Relaxed structures: Sr2RuNbO6

A uniaxial stress strained Sr2RuNbO6 along [110]. Positive strain is tensile. The atoms and the rest of the lattice relaxed, so that the only stress is the imposed one.

Sr2RuNbO6 (P4/mmm), -2% uniaxial strain along [110], spin-polarized, relaxed in PBE (VASP):
{"group": "Cmmm", "cell": {"a": 5.589, "b": 5.761, "c": 7.992}, "sites": [["Nb", "2a", 0, 0, 0], ["O", "4e", 0.25, 0.25, 0], ["O", "4f", 0.25, 0.25, 0.5], ["O", "4k", 0, 0, 0.2453], ["Ru", "2d", 0, 0, 0.5], ["Sr", "4l", 0, 0.5, 0.2731]]}

Sr2RuNbO6 (P4/mmm), -1% uniaxial strain along [110], spin-polarized, relaxed in PBE (VASP):
{"group": "Cmmm", "cell": {"a": 5.646, "b": 5.732, "c": 7.983}, "sites": [["Nb", "2a", 0, 0, 0], ["O", "4e", 0.25, 0.25, 0], ["O", "4f", 0.25, 0.25, 0.5], ["O", "4k", 0, 0, 0.2453], ["Ru", "2d", 0, 0, 0.5], ["Sr", "4l", 0, 0.5, 0.2729]]}

Sr2RuNbO6 (P4/mmm), +1% uniaxial strain along [110], spin-polarized, relaxed in PBE (VASP):
{"group": "Cmmm", "cell": {"a": 5.676, "b": 5.76, "c": 7.965}, "sites": [["Nb", "2a", 0, 0, 0], ["O", "4e", 0.25, 0.25, 0], ["O", "4f", 0.25, 0.25, 0.5], ["O", "4k", 0, 0, 0.2453], ["Ru", "2d", 0, 0, 0.5], ["Sr", "4l", 0, 0.5, 0.2727]]}

Sr2RuNbO6 (P4/mmm), +2% uniaxial strain along [110], spin-polarized, relaxed in PBE (VASP):
{"group": "Cmmm", "cell": {"a": 5.649, "b": 5.817, "c": 7.955}, "sites": [["Nb", "2a", 0, 0, 0], ["O", "4e", 0.25, 0.25, 0], ["O", "4f", 0.25, 0.25, 0.5], ["O", "4k", 0, 0, 0.2453], ["Ru", "2d", 0, 0, 0.5], ["Sr", "4l", 0, 0.5, 0.2727]]}

Sr2RuNbO6 (P4/mmm), +2% uniaxial strain along [110], other dimensions held, spin-polarized, relaxed in PBE (VASP):
{"group": "Cmmm", "cell": {"a": 5.703, "b": 5.817, "c": 7.973}, "sites": [["Nb", "2a", 0, 0, 0], ["O", "4e", 0.25, 0.25, 0], ["O", "4f", 0.25, 0.25, 0.5], ["O", "4k", 0, 0, 0.245], ["Ru", "2d", 0, 0, 0.5], ["Sr", "4l", 0, 0.5, 0.2729]]}
